Relaxed structures: WMoS3Se

In a sheet of WMoS3Se, every Mo atom was replaced by Ti, Ta or Re. Each began in the structure of WMoS3Se, and the atoms and the in-plane lattice relaxed within its symmetry.

A sheet of WTiS3Se, relaxed in PBEsol (VASP):
6
Lattice="5.6728 0 0 0 3.2266 0 0 0 16.2695" pbc="T T F"
Se 3.79 0 6.54
S 0.947 1.613 6.674
Ti 1.8 0 8.228
W 4.784 1.613 8.214
S 3.782 0 9.684
S 0.931 1.613 9.77

A sheet of WTaS3Se, relaxed in PBEsol (VASP):
6
Lattice="5.6589 0 0 0 3.264 0 0 0 16.3202" pbc="T T F"
Se 3.786 0 6.543
S 0.921 1.632 6.691
W 4.745 1.632 8.236
Ta 1.837 0 8.252
S 3.792 0 9.736
S 0.912 1.632 9.81
